Relaxed structures: KScRu2O6

In KScRu2O6, every Ru atom was replaced by Zr or Hf. Each began in the structure of KScRu2O6, and the atoms and the lattice relaxed within its symmetry.

KScZr2O6 (Amm2), held on the lattice of KScRu2O6, relaxed in PBE (VASP):
{"group": "Amm2", "cell": {"a": 7.667, "b": 5.537, "c": 5.753}, "sites": [["K", "2a", 0, 0, 0.0007], ["O", "2a", 0, 0, 0.4447], ["O", "2b", 0.5, 0, 0.4613], ["O", "8f", 0.2877, 0.2273, 0.2261], ["Sc", "2b", 0.5, 0, 0.1144], ["Zr", "4c", 0.2475, 0, 0.5171]]}
